Relaxed structures from a DFT study of interstitial Al in Si2ON2 (Cmc21)

They can include metastable forms and reference structures, such as a clean host or a free molecule. Learned potentials proposed many of the starting structures, and made any amorphous part.

A periodic cell (AlN32O16Si32, charge +3), relaxed in r2SCAN:
81
Lattice="8.8846 -5.5009 0 -8.8846 -5.5009 0 0 -5.5009 -9.712" pbc="T T T"
Si -7.279 -10.18 -9.681
Si 7.281 -10.18 -9.68
O 0.002 -9.825 -9.481
O -4.429 -12.592 -9.439
O 4.432 -12.594 -9.437
O 0.002 -15.336 -9.015
N -2.523 -14.423 -8.966
N 2.525 -14.423 -8.966
N -6.924 -11.711 -8.979
N -1.914 -11.695 -8.972
N 1.917 -11.695 -8.972
N 6.926 -11.71 -8.979
N -2.496 -8.947 -8.964
N 2.499 -8.947 -8.964
Si -1.556 -11.881 -7.304
Si 1.558 -11.88 -7.305
Si -2.8 -9.14 -7.293
Si 2.803 -9.14 -7.293
Si -5.884 -9.024 -7.325
Si 5.886 -9.025 -7.324
Si -1.654 -6.378 -7.328
Si 1.656 -6.379 -7.328
O 0.001 -12.477 -7.084
O 0.001 -6.276 -7.06
O -4.376 -9.469 -7
O 4.379 -9.471 -7.001
Al 0.002 -4.286 -7.023
N -6.982 -10.24 -6.628
N 6.985 -10.239 -6.628
N -2.55 -13.069 -6.536
N 2.551 -13.069 -6.536
N -1.838 -10.357 -6.54
N 1.84 -10.357 -6.54
N -2.442 -7.613 -6.518
N 2.446 -7.613 -6.518
O 0.001 -4.242 -5.082
Si -1.653 -4.655 -4.855
Si 1.656 -4.655 -4.856
Si -1.55 -10.203 -4.84
Si 1.553 -10.203 -4.84
Si -2.834 -7.453 -4.838
Si 2.836 -7.453 -4.838
Si -5.971 -7.401 -4.849
Si 5.974 -7.401 -4.849
O -4.396 -7.086 -4.625
O 4.399 -7.088 -4.622
O 0.001 -9.873 -4.541
N -1.958 -11.699 -4.088
N 1.96 -11.699 -4.088
N -2.477 -8.953 -4.101
N 2.479 -8.954 -4.101
N -6.352 -8.932 -4.104
N 6.356 -8.931 -4.104
N -1.889 -6.173 -4.136
N 1.892 -6.173 -4.137
Si -2.831 -9.096 -2.423
Si 2.833 -9.096 -2.423
Si -7.325 -6.359 -2.418
Si 7.326 -6.359 -2.417
Si -1.565 -6.324 -2.43
Si 1.568 -6.324 -2.431
Si -2.918 -3.594 -2.416
Si 2.921 -3.594 -2.416
O -4.398 -9.453 -2.17
O 4.4 -9.453 -2.171
O 0.001 -6.647 -2.188
O 0.001 -1.243 -2.181
N -6.341 -7.573 -1.687
N -2.499 -7.566 -1.697
N 2.501 -7.565 -1.697
N 6.343 -7.573 -1.687
N -1.949 -4.816 -1.691
N 1.952 -4.817 -1.691
N -1.836 -10.307 -1.648
N 1.838 -10.307 -1.648
Si -2.867 -7.397 -0.032
Si 2.87 -7.398 -0.032
Si -1.559 -4.675 -0.019
Si 1.562 -4.675 -0.019
Si -2.903 -1.954 -0.021
Si 2.905 -1.954 -0.021

A periodic cell (AlN32O16Si32, charge +2, atomic moments summing to 0.5 μB), relaxed in r2SCAN:
81
Lattice="8.8846 -5.5009 0 -8.8846 -5.5009 0 0 -5.5009 -9.712" pbc="T T T"
Al -4.44 -9.901 -9.585
O 4.447 -12.616 -9.51
O 0.025 -15.308 -9.445
O -4.438 -12.698 -9.403
O -0.02 -9.802 -9.448
N -6.925 -11.696 -8.961
N -1.948 -11.697 -8.962
N 1.914 -11.689 -8.957
N 6.977 -11.69 -8.958
N -6.235 -8.994 -9.038
N -2.645 -8.993 -9.036
N -2.47 -14.453 -8.946
N 2.478 -8.951 -8.945
Si -1.562 -11.853 -7.279
Si 1.571 -11.823 -7.272
Si -6.04 -9.086 -7.262
Si -2.837 -9.088 -7.262
Si 2.878 -9.085 -7.278
Si 6.014 -9.087 -7.279
Si 1.569 -6.351 -7.279
Si -1.566 -6.322 -7.273
O -4.439 -9.485 -7.22
O 0.007 -12.175 -7.034
O 4.446 -9.417 -7.047
O -0.001 -6.672 -7.038
N 2.52 -13.077 -6.551
N -2.511 -7.579 -6.55
N -2.503 -13.074 -6.525
N -6.964 -10.318 -6.543
N -1.914 -10.319 -6.541
N 1.956 -10.327 -6.523
N 6.934 -10.327 -6.522
N 2.51 -7.572 -6.525
Si -1.529 -10.17 -4.856
Si 1.604 -10.176 -4.851
Si -6.01 -7.437 -4.858
Si -2.867 -7.438 -4.857
Si 2.884 -7.404 -4.855
Si 6.007 -7.405 -4.855
Si 1.538 -4.668 -4.856
Si -1.597 -4.675 -4.85
O 0.038 -9.826 -4.597
O -4.439 -7.124 -4.626
O 4.445 -7.038 -4.597
O -0.029 -4.324 -4.598
N -1.902 -11.69 -4.116
N 1.961 -11.692 -4.109
N -6.391 -8.945 -4.112
N -2.485 -8.946 -4.113
N 2.573 -8.944 -4.096
N 6.316 -8.946 -4.097
N -1.952 -6.193 -4.11
N 1.909 -6.188 -4.115
Si -2.872 -9.101 -2.439
Si 2.843 -9.05 -2.423
Si -7.279 -6.355 -2.443
Si -1.598 -6.355 -2.442
Si 1.53 -6.31 -2.447
Si 7.362 -6.312 -2.448
Si -2.84 -3.55 -2.424
Si 2.881 -3.601 -2.439
O 0.037 -12.151 -2.164
O -4.438 -9.46 -2.201
O -0.029 -6.645 -2.163
O -4.44 -3.827 -1.899
N -1.912 -10.318 -1.676
N 1.978 -10.334 -1.678
N -6.351 -7.583 -1.678
N -2.525 -7.583 -1.678
N 2.459 -7.551 -1.683
N 6.431 -7.552 -1.687
N -1.975 -4.834 -1.677
N 1.922 -4.817 -1.673
Si -2.86 -7.468 0
Si 2.852 -7.357 -0.036
Si -7.338 -4.718 -0.026
Si -1.542 -4.716 -0.027
Si 1.553 -4.663 -0.003
Si 7.336 -4.665 -0.004
Si 2.87 -1.967 0
Si -2.844 -1.856 -0.039

A periodic cell (AlN32O16Si32, charge +2, atomic moments summing to 0.5 μB), relaxed in r2SCAN:
81
Lattice="8.8846 -5.5009 0 -8.8846 -5.5009 0 0 -5.5009 -9.712" pbc="T T T"
Si -7.312 -10.166 -9.7
Si 7.318 -10.163 -9.701
Si -2.891 -7.413 -9.699
Si 2.896 -7.415 -9.699
O 0.004 -15.343 -9.466
O -4.424 -12.566 -9.464
O 4.429 -12.566 -9.463
O 0.004 -9.793 -9.478
N -2.497 -14.425 -8.97
N 2.504 -14.427 -8.97
N -6.944 -11.684 -8.97
N -1.901 -11.676 -8.97
N 1.906 -11.68 -8.969
N 6.948 -11.681 -8.971
N -2.521 -8.929 -8.969
N 2.53 -8.933 -8.969
Si -1.592 -11.808 -7.304
Si 1.596 -11.812 -7.304
Si -6.029 -9.087 -7.301
Si -2.904 -9.056 -7.306
Si 2.91 -9.057 -7.306
Si 6.036 -9.083 -7.301
Si -1.56 -6.329 -7.296
Si 1.563 -6.332 -7.296
O -4.462 -9.393 -7.021
O 4.468 -9.389 -7.018
O 0.001 -6.685 -7.043
O 0.002 -12.075 -6.917
N -2.494 -13.062 -6.543
N 2.499 -13.065 -6.543
N -6.963 -10.316 -6.543
N -1.985 -10.304 -6.547
N 1.994 -10.308 -6.548
N 6.969 -10.313 -6.543
N -2.501 -7.561 -6.541
N 2.503 -7.564 -6.54
Si -1.65 -10.162 -4.898
Si 1.663 -10.165 -4.899
Si -5.938 -7.478 -4.893
Si 5.944 -7.475 -4.893
Si -2.83 -7.401 -4.869
Si 2.836 -7.402 -4.869
Si -1.563 -4.677 -4.867
Si 1.568 -4.68 -4.867
O 0.004 -10.302 -4.67
O -4.404 -7.114 -4.592
O 4.41 -7.112 -4.593
O 0.003 -4.367 -4.57
Al 0.003 -12.35 -4.507
N -1.97 -11.72 -4.133
N 1.972 -11.724 -4.133
N -6.378 -8.94 -4.113
N -2.417 -8.904 -4.091
N 2.426 -8.907 -4.091
N 6.384 -8.937 -4.112
N -1.932 -6.172 -4.103
N 1.935 -6.176 -4.103
O 0.003 -12.166 -2.54
Si 2.851 -9.051 -2.42
Si -2.844 -9.048 -2.421
Si -7.22 -6.318 -2.402
Si -1.562 -6.312 -2.428
Si 1.567 -6.314 -2.428
Si 7.226 -6.316 -2.404
Si -2.885 -3.591 -2.437
Si 2.892 -3.595 -2.438
O -4.413 -9.403 -2.23
O 4.42 -9.404 -2.228
O 0.002 -6.643 -2.174
N -1.918 -10.31 -1.678
N 1.926 -10.313 -1.677
N -6.374 -7.578 -1.667
N -2.489 -7.552 -1.675
N 2.492 -7.556 -1.673
N 6.378 -7.574 -1.668
N -1.949 -4.806 -1.678
N 1.957 -4.81 -1.677
Si -2.855 -7.406 -0.004
Si 2.861 -7.409 -0.004
Si 1.57 -4.651 -0.009
Si -1.563 -4.648 -0.01

A periodic cell (AlN32O16Si32, charge +1), relaxed in r2SCAN:
81
Lattice="8.8846 -5.5009 0 -8.8846 -5.5009 0 0 -5.5009 -9.712" pbc="T T T"
Si -7.278 -10.231 -9.708
Si 7.284 -10.227 -9.706
O -4.446 -12.621 -9.471
O 4.452 -12.614 -9.469
O 0.001 -9.927 -9.483
O 0.004 -15.551 -9.387
N -2.462 -14.428 -8.957
N 2.469 -14.429 -8.961
N 1.991 -11.669 -8.951
N -2.488 -8.931 -8.951
N 2.493 -8.935 -8.953
N -6.893 -11.704 -8.939
N -1.993 -11.664 -8.948
N 6.901 -11.701 -8.938
Si -1.599 -11.807 -7.267
Si 1.602 -11.808 -7.268
Si -6.021 -9.079 -7.281
Si -2.873 -9.07 -7.279
Si 2.877 -9.072 -7.281
Si 6.025 -9.079 -7.278
Si -1.57 -6.335 -7.275
Si 1.576 -6.336 -7.277
O 0.001 -12.145 -7.142
O -4.447 -9.401 -7.058
O 4.451 -9.404 -7.059
O 0.003 -6.671 -7.049
N -2.49 -13.067 -6.526
N 2.493 -13.068 -6.528
N -6.952 -10.314 -6.538
N -1.944 -10.306 -6.519
N 1.947 -10.307 -6.521
N 6.958 -10.313 -6.536
N -2.505 -7.566 -6.526
N 2.511 -7.567 -6.526
Si -6.015 -7.414 -4.854
Si -2.878 -7.418 -4.859
Si 2.885 -7.419 -4.86
Si 6.02 -7.414 -4.852
Si -1.567 -4.657 -4.864
Si 1.574 -4.659 -4.866
Si -1.569 -10.159 -4.846
Si 1.573 -10.161 -4.847
O 0.002 -9.831 -4.605
O -4.446 -7.086 -4.606
O 4.451 -7.089 -4.603
O 0.004 -4.341 -4.601
N -1.935 -11.675 -4.103
N 1.937 -11.678 -4.104
N -6.378 -8.927 -4.109
N -2.496 -8.922 -4.096
N 2.501 -8.923 -4.098
N 6.387 -8.926 -4.105
N -1.958 -6.168 -4.12
N 1.963 -6.169 -4.121
Si -1.598 -6.294 -2.462
Si 1.604 -6.296 -2.463
Si -2.859 -9.076 -2.429
Si 2.863 -9.078 -2.431
Si -7.316 -6.332 -2.434
Si 7.319 -6.33 -2.433
Si -2.88 -3.564 -2.438
Si 2.885 -3.564 -2.44
O 0.001 -12.156 -2.172
O -4.43 -9.382 -2.167
O 4.433 -9.382 -2.167
O 0.002 -6.592 -2.24
N -1.934 -10.318 -1.67
N 1.94 -10.319 -1.672
N -6.386 -7.566 -1.677
N -2.473 -7.558 -1.675
N 2.477 -7.56 -1.674
N 6.389 -7.564 -1.677
N -1.962 -4.808 -1.677
N 1.968 -4.809 -1.679
Al 0.009 -7.646 -0.001
Si -2.891 -7.428 -0.011
Si 2.899 -7.428 -0.012
Si -1.592 -4.658 -0.011
Si 1.593 -4.659 -0.013
Si -2.865 -1.936 -0.006
Si 2.871 -1.94 -0.008

A periodic cell (AlN32O16Si32, charge +1), relaxed in r2SCAN:
81
Lattice="8.8846 -5.5009 0 -8.8846 -5.5009 0 0 -5.5009 -9.712" pbc="T T T"
O -0.04 -15.332 -9.486
O -4.472 -12.554 -9.518
O 4.414 -12.589 -9.492
O -0.018 -9.835 -9.486
N -2.548 -14.427 -8.979
N 2.463 -14.425 -8.975
N -6.971 -11.665 -8.966
N -1.972 -11.667 -8.967
N 1.911 -11.68 -8.98
N 6.916 -11.68 -8.98
N -2.521 -8.926 -8.976
N 2.489 -8.924 -8.979
Si -1.6 -11.818 -7.306
Si 1.535 -11.834 -7.305
Si -6.042 -9.073 -7.302
Si -2.901 -9.073 -7.304
Si 2.843 -9.095 -7.313
Si 5.981 -9.095 -7.313
Si -1.595 -6.333 -7.306
Si 1.541 -6.317 -7.306
O -4.472 -9.395 -7.059
O -0.036 -12.157 -7.046
O 4.412 -9.412 -7.031
O -0.024 -6.656 -7.045
N -2.527 -13.076 -6.566
N 1.898 -10.319 -6.554
N 6.927 -10.319 -6.553
N 2.468 -7.575 -6.566
N 2.463 -13.069 -6.544
N -6.954 -10.319 -6.538
N -1.988 -10.318 -6.541
N -2.526 -7.567 -6.545
Si -1.632 -10.159 -4.873
Si 1.509 -10.194 -4.885
Si 2.788 -7.483 -4.913
Si 6.049 -7.48 -4.911
Si -6.04 -7.406 -4.874
Si -2.909 -7.409 -4.875
Si -1.57 -4.697 -4.884
Si 1.576 -4.659 -4.871
O -0.059 -9.865 -4.611
O 4.416 -7.179 -4.601
O -4.474 -7.051 -4.636
O 0.001 -4.383 -4.609
N -2.023 -11.686 -4.118
N 1.893 -11.688 -4.117
N 2.433 -8.95 -4.123
N -6.38 -8.927 -4.105
N -2.57 -8.931 -4.108
N 6.398 -8.949 -4.122
N -1.96 -6.189 -4.118
N 1.986 -6.182 -4.112
Al 4.399 -6.032 -2.96
Si 2.829 -9.101 -2.452
Si -2.885 -3.601 -2.452
Si -2.888 -9.008 -2.417
Si -7.377 -6.306 -2.445
Si -1.571 -6.31 -2.447
Si 1.555 -6.307 -2.44
Si 7.269 -6.307 -2.44
Si 2.826 -3.503 -2.415
O -0.062 -12.128 -2.213
O 4.414 -9.405 -2.249
O 0.001 -6.63 -2.227
O -4.473 -9.041 -2.029
N -2.003 -10.302 -1.689
N 1.893 -10.304 -1.687
N 2.496 -7.561 -1.707
N 6.332 -7.565 -1.706
N -6.516 -7.54 -1.659
N -2.428 -7.544 -1.659
N -1.952 -4.807 -1.687
N 1.944 -4.802 -1.689
Si -2.897 -7.402 -0.017
Si 2.84 -7.42 -0.008
Si -7.353 -4.662 -0.01
Si -1.59 -4.664 -0.011
Si 1.553 -4.658 -0.013
Si 7.274 -4.658 -0.014
Si -2.897 -1.92 -0.008
Si 2.838 -1.899 -0.016

A periodic cell (AlN32O16Si32, atomic moments summing to 0.5 μB), relaxed in r2SCAN:
81
Lattice="8.8846 -5.5009 0 -8.8846 -5.5009 0 0 -5.5009 -9.712" pbc="T T T"
Si 2.802 -12.959 -9.704
Si -2.897 -12.81 -9.691
Si -7.426 -10.157 -9.706
Si -1.553 -10.126 -9.702
Si 7.251 -10.139 -9.708
Si -2.908 -7.425 -9.692
Si 4.332 -9.867 -9.613
O -0.104 -15.205 -9.494
O 0.016 -9.73 -9.464
O 4.388 -12.772 -9.414
O -4.383 -12.363 -9.329
N -1.836 -11.662 -8.958
N 1.877 -11.693 -8.969
N -2.638 -14.405 -8.929
N 2.397 -14.438 -8.945
N 6.881 -11.646 -8.946
N 2.638 -9.026 -8.944
N -2.48 -8.91 -8.931
N 1.721 -6.145 -8.941
Si -1.564 -11.775 -7.263
Si 1.556 -11.814 -7.279
Si -6.071 -9.081 -7.287
Si -2.926 -9.055 -7.278
Si -1.657 -6.293 -7.261
Si 1.454 -6.289 -7.287
Si 2.817 -9.033 -7.22
Si 5.98 -9.002 -7.207
O -4.494 -9.423 -7.066
O -0.008 -12.117 -6.973
O 4.404 -9.286 -6.933
O -0.104 -6.626 -6.949
N 2.488 -13.048 -6.552
N -2.501 -13.003 -6.503
N -7.022 -10.296 -6.526
N -1.972 -10.272 -6.521
N 1.92 -10.301 -6.525
N 6.87 -10.276 -6.511
N -2.605 -7.524 -6.534
N 2.392 -7.532 -6.524
Si -1.59 -10.119 -4.852
Si 1.544 -10.149 -4.853
Si -6.083 -7.406 -4.867
Si -2.932 -7.383 -4.852
Si 2.808 -7.383 -4.855
Si 1.483 -4.655 -4.868
Si 5.965 -7.354 -4.836
Si -1.653 -4.63 -4.833
O -0.019 -9.814 -4.617
O -4.508 -7.117 -4.588
O 4.384 -7.043 -4.649
O -0.084 -4.346 -4.594
N 1.892 -11.653 -4.121
N -2.007 -11.614 -4.081
N -6.533 -8.894 -4.15
N 2.469 -8.904 -4.102
N 6.328 -8.871 -4.085
N -2.435 -8.844 -4.103
N 1.884 -6.153 -4.095
N -2.044 -6.125 -4.081
O -4.492 -9.418 -2.596
Si -2.923 -9.027 -2.47
Si 2.811 -3.53 -2.509
Si 2.819 -9.072 -2.421
Si -7.354 -6.319 -2.443
Si -1.629 -6.289 -2.421
Si 1.536 -6.308 -2.423
Si 7.25 -6.283 -2.413
Si -2.922 -3.542 -2.41
O -0.061 -12.092 -2.181
O 4.396 -9.392 -2.172
O -0.049 -6.596 -2.178
N -6.403 -7.548 -1.77
N -2.051 -10.277 -1.651
N 1.88 -10.302 -1.669
N 2.447 -7.557 -1.67
N -2.564 -7.533 -1.657
N 6.332 -7.53 -1.656
N -1.972 -4.774 -1.655
N 1.962 -4.801 -1.662
Si 1.545 -4.671 -0.002
Al 2.882 -1.794 -0.019

A periodic cell (AlN32O16Si32, charge -1), relaxed in r2SCAN:
81
Lattice="8.8846 -5.5009 0 -8.8846 -5.5009 0 0 -5.5009 -9.712" pbc="T T T"
Si 2.828 -12.942 -9.686
Si -7.303 -10.215 -9.678
Si -1.632 -10.237 -9.694
Si 7.282 -10.233 -9.707
Si -2.907 -7.473 -9.69
O 4.41 -12.611 -9.462
O -0.056 -9.926 -9.475
O -0.015 -15.455 -9.444
N 2.517 -8.998 -9.061
N 6.327 -8.998 -8.957
N 2.477 -14.455 -8.924
N -6.844 -11.704 -8.9
N -2.041 -11.743 -8.932
N 1.875 -11.724 -8.941
N 6.933 -11.749 -8.938
N -2.561 -8.993 -8.934
Si -4.596 -12.206 -7.458
Si -1.655 -11.87 -7.268
Si 1.464 -11.833 -7.258
Al 2.957 -9.181 -7.311
Si 5.968 -9.19 -7.272
Si -1.526 -6.373 -7.27
Si -2.903 -9.087 -7.248
Si -6.065 -9.05 -7.238
Si 1.587 -6.327 -7.246
O -0.107 -12.263 -7.049
O 0.045 -6.761 -7.045
O -4.482 -9.146 -6.91
O 4.529 -9.748 -6.848
N 2.377 -13.069 -6.492
N -1.986 -10.354 -6.51
N -7.01 -10.296 -6.507
N 1.768 -10.347 -6.504
N -2.436 -7.6 -6.498
N 6.259 -7.617 -6.502
N 2.643 -7.485 -6.492
N -1.806 -4.833 -6.539
Si 1.493 -10.212 -4.851
Si -2.902 -7.458 -4.851
Si -1.628 -10.22 -4.833
Si 2.853 -7.46 -4.788
Si 5.984 -7.504 -4.794
Si -6.056 -7.422 -4.844
Si -1.552 -4.731 -4.843
Si 1.568 -4.682 -4.821
O -4.471 -7.095 -4.641
O -0.075 -9.891 -4.52
O 4.426 -7.212 -4.457
O 0.001 -4.396 -4.512
N -1.99 -11.741 -4.089
N 1.906 -11.7 -4.065
N -2.573 -8.987 -4.103
N 2.409 -8.96 -4.079
N 6.396 -9.006 -4.079
N -6.391 -8.946 -4.09
N -1.956 -6.236 -4.091
N 1.952 -6.198 -4.083
Si -2.893 -9.124 -2.418
Si 2.822 -9.128 -2.414
Si -7.366 -6.368 -2.404
Si -1.564 -6.399 -2.422
Si 1.579 -6.358 -2.417
Si 7.253 -6.389 -2.411
Si -2.904 -3.66 -2.413
Si 2.819 -3.583 -2.403
O -0.063 -12.159 -2.177
O 4.4 -9.459 -2.217
O -4.477 -9.369 -2.164
O 0.013 -6.667 -2.201
N -2.026 -10.403 -1.654
N -2.33 -7.705 -1.657
N -6.553 -7.636 -1.653
N 2.477 -7.614 -1.654
N 6.354 -7.65 -1.653
N -2.001 -4.906 -1.652
N 1.931 -4.868 -1.679
N 1.913 -10.361 -1.64
O -4.433 -6.998 -0.479
Si -2.934 -7.486 -0.041
Si 1.542 -4.697 -0.009
Si 2.942 -1.986 -0.006

A periodic cell (AlN32O16Si32, charge -2, atomic moments summing to 0.3 μB), relaxed in r2SCAN:
81
Lattice="8.8846 -5.5009 0 -8.8846 -5.5009 0 0 -5.5009 -9.712" pbc="T T T"
Si -7.233 -10.148 -9.691
O 4.472 -12.499 -9.593
O 0.057 -15.343 -9.487
O -4.407 -12.626 -9.519
O 0.022 -9.83 -9.526
N -2.444 -14.415 -9.028
N 2.578 -14.417 -8.967
N -6.889 -11.68 -8.954
N 1.975 -11.678 -8.984
N 6.99 -11.67 -9.021
N -1.911 -11.648 -9.031
N -2.48 -8.881 -9.03
N 2.516 -8.921 -8.957
Si -3.236 -8.968 -7.401
Si -1.567 -11.781 -7.349
Si 1.63 -11.835 -7.308
Si 2.913 -9.075 -7.288
Si 6.089 -9.056 -7.347
Si -5.565 -9.03 -7.294
Si -1.544 -6.33 -7.334
Si 1.643 -6.295 -7.277
O 0.021 -11.989 -7.081
O 4.501 -9.341 -7.097
O 0.051 -6.59 -7.064
N -2.378 -13.091 -6.597
N 2.554 -13.056 -6.565
N -2.172 -10.314 -6.597
N 6.972 -10.312 -6.603
N -2.514 -7.53 -6.596
N -6.724 -10.324 -6.541
N 2.031 -10.331 -6.545
N 2.509 -7.59 -6.496
Al -4.254 -10.961 -6.239
O -4.467 -9.197 -5.812
Si 1.538 -10.216 -4.902
Si -1.647 -10.143 -4.941
Si -5.946 -7.432 -4.894
Si -2.887 -7.385 -4.921
Si 5.821 -7.282 -4.948
Si -1.547 -4.612 -4.931
Si 1.642 -4.641 -4.905
O -0.05 -9.919 -4.844
Si 2.844 -7.481 -4.793
O 0.053 -4.357 -4.759
O -4.421 -6.949 -4.535
N 6.448 -8.857 -4.195
O 4.354 -7.566 -4.169
N -1.92 -6.133 -4.172
N 1.95 -11.697 -4.128
N -2.003 -11.627 -4.139
N 2.302 -8.951 -4.067
N -6.439 -8.881 -4.07
N -2.405 -8.847 -4.117
N 1.993 -6.149 -4.11
Si 2.869 -9.095 -2.451
Si -2.82 -9.032 -2.476
Si -7.298 -6.326 -2.454
Si -1.557 -6.27 -2.502
Si 7.311 -6.302 -2.502
Si -2.876 -3.537 -2.545
Si 1.605 -6.31 -2.443
Si 2.889 -3.557 -2.443
O 0.002 -12.134 -2.242
O 4.449 -9.45 -2.238
O -4.404 -9.354 -2.246
O 0.019 -6.595 -2.235
N 6.389 -7.538 -1.753
N -1.904 -10.285 -1.719
N 1.976 -10.341 -1.663
N -6.387 -7.565 -1.669
N 2.49 -7.58 -1.693
N -2.461 -7.522 -1.723
N -1.926 -4.764 -1.746
N 2.006 -4.817 -1.671
Si -2.824 -7.398 -0.055
Si 7.372 -4.66 -0.051
Si -1.572 -4.612 -0.061
Si -2.843 -1.894 -0.08
Si 2.906 -7.427 -0.027
Si 1.598 -4.667 -0.01
Si 2.894 -1.915 -0.01

A periodic cell (AlN32O16Si32, charge -2, atomic moments summing to 0.3 μB), relaxed in r2SCAN:
81
Lattice="8.8846 -5.5009 0 -8.8846 -5.5009 0 0 -5.5009 -9.712" pbc="T T T"
Si -1.247 -15.65 -9.619
Si 1.163 -15.652 -9.616
O -4.464 -12.637 -9.469
O 4.387 -12.641 -9.467
O -0.036 -9.841 -9.504
N -2.412 -14.423 -8.976
N 2.334 -14.429 -8.978
N -7.024 -11.691 -8.96
N -1.991 -11.664 -8.979
N 1.914 -11.669 -8.981
N 6.943 -11.687 -8.957
N -2.533 -8.912 -8.974
N 2.46 -8.916 -8.977
O -0.041 -15.493 -8.391
Si -1.627 -11.795 -7.306
Si 1.553 -11.8 -7.308
Si -6.135 -9.085 -7.329
Si -2.959 -9.059 -7.316
Si 2.883 -9.059 -7.318
Si 6.059 -9.079 -7.327
Si -1.576 -6.332 -7.292
Si 1.496 -6.337 -7.294
O -0.037 -12.01 -7.067
O -4.542 -9.335 -7.133
O 4.466 -9.327 -7.131
O -0.04 -6.754 -6.92
N -2.46 -13.083 -6.533
N 2.386 -13.088 -6.534
N -6.934 -10.361 -6.504
N 6.855 -10.356 -6.502
N -2.133 -10.342 -6.541
N 2.063 -10.348 -6.545
N -2.553 -7.57 -6.538
N 2.471 -7.574 -6.539
O -0.034 -9.775 -5.096
Si -1.603 -10.145 -4.903
Si 1.534 -10.15 -4.906
Si -6.1 -7.414 -4.874
Si -2.931 -7.425 -4.871
Si 2.855 -7.426 -4.873
Si 6.023 -7.408 -4.872
Si -1.623 -4.683 -4.862
Si 1.542 -4.687 -4.863
O -4.515 -7.106 -4.64
O 4.438 -7.096 -4.648
O -0.04 -4.388 -4.63
N -1.935 -11.66 -4.119
N 1.859 -11.664 -4.122
N -6.459 -8.919 -4.104
N -2.545 -8.932 -4.112
N 2.479 -8.938 -4.115
N 6.379 -8.914 -4.102
N -2.018 -6.181 -4.096
N 1.936 -6.186 -4.098
Si -2.903 -9.089 -2.421
Si 2.831 -9.093 -2.423
Si -7.389 -6.311 -2.429
Si -1.633 -6.297 -2.43
Si 1.555 -6.301 -2.431
Si 7.31 -6.307 -2.427
Si -2.904 -3.539 -2.435
Si 2.828 -3.542 -2.437
O -4.487 -9.366 -2.228
O 4.413 -9.372 -2.219
O -0.039 -6.44 -2.175
O -0.039 -1.362 -2.197
Al -0.031 -9.358 -1.973
N -2.543 -7.553 -1.692
N 2.466 -7.558 -1.692
N -6.414 -7.543 -1.688
N 6.335 -7.54 -1.687
N -2.023 -4.797 -1.675
N 1.951 -4.802 -1.676
N -2.063 -10.354 -1.617
N 1.98 -10.354 -1.625
Si -2.88 -7.451 -0.004
Si 2.803 -7.457 -0.005
Si -1.62 -4.652 -0.014
Si 1.547 -4.656 -0.015
Si -2.898 -1.875 -0.007
Si 2.822 -1.877 -0.008

A periodic cell (AlN32O16Si32, charge +1), relaxed in r2SCAN:
81
Lattice="8.8846 -5.5009 0 -8.8846 -5.5009 0 0 -5.5009 -9.712" pbc="T T T"
Si -2.857 -13.038 -9.686
Si -1.668 -10.208 -9.706
Si -2.902 -7.445 -9.704
O 0.035 -15.431 -9.453
O 4.417 -12.56 -9.502
O -0.1 -9.938 -9.457
O -4.476 -12.799 -9.185
N 2.526 -14.449 -8.954
N 1.862 -11.731 -8.953
N 2.387 -8.999 -9.043
N -2.433 -14.509 -8.938
N -6.862 -11.694 -8.947
N -2.065 -11.718 -8.937
N -2.584 -8.971 -8.94
N -1.915 -6.248 -8.937
Si -4.537 -12.008 -7.348
Si -1.632 -11.853 -7.284
Si 1.445 -11.869 -7.272
Al 2.872 -9.271 -7.317
Si 6.03 -9.238 -7.284
Si -2.89 -9.064 -7.253
Si -6.052 -9.031 -7.265
Si -1.505 -6.391 -7.267
Si 1.583 -6.32 -7.293
O -0.121 -12.329 -7.061
O 4.519 -9.655 -7.04
O 0.07 -6.786 -7.029
O -4.472 -9.18 -6.912
N 6.154 -7.577 -6.58
N 2.771 -7.459 -6.606
N 2.382 -13.076 -6.502
N -1.997 -10.359 -6.508
N 1.713 -10.381 -6.503
N -6.961 -10.316 -6.534
N -2.424 -7.6 -6.488
N -1.807 -4.854 -6.52
Si -6.05 -7.434 -4.854
Si -1.617 -10.205 -4.823
Si 1.485 -10.222 -4.846
Si -2.904 -7.457 -4.844
Si 2.864 -7.453 -4.83
Si 5.988 -7.478 -4.807
Si -1.553 -4.732 -4.824
Si 1.565 -4.688 -4.844
O -4.472 -7.099 -4.655
O -0.068 -9.866 -4.5
O 4.43 -7.108 -4.536
O 0.002 -4.381 -4.538
N -1.942 -11.748 -4.102
N 1.915 -11.709 -4.079
N -6.38 -8.963 -4.098
N -2.577 -8.983 -4.082
N 2.452 -8.962 -4.137
N 6.379 -8.986 -4.109
N -1.979 -6.226 -4.077
N 1.897 -6.231 -4.127
Si 2.834 -9.093 -2.451
Si -2.926 -9.157 -2.409
Si -7.309 -6.352 -2.419
Si -1.638 -6.383 -2.407
Si 1.498 -6.375 -2.444
Si 7.325 -6.388 -2.417
Si -2.898 -3.616 -2.428
Si 2.84 -3.636 -2.421
O 4.408 -9.405 -2.224
O -0.068 -6.731 -2.172
O 0.01 -12.207 -2.143
O 4.399 -4.013 -2.135
N -1.946 -10.373 -1.669
N 1.943 -10.341 -1.675
N -6.332 -7.579 -1.69
N 2.453 -7.593 -1.684
N 6.386 -7.621 -1.663
N -2.021 -4.877 -1.661
N 1.844 -4.854 -1.71
N -2.596 -7.622 -1.648
Si 2.842 -7.421 -0.007
Si 7.353 -4.751 -0.003
Si -7.272 -4.683 -0.006
Si 1.474 -4.73 -0.026
Si 2.782 -2.037 -0.011
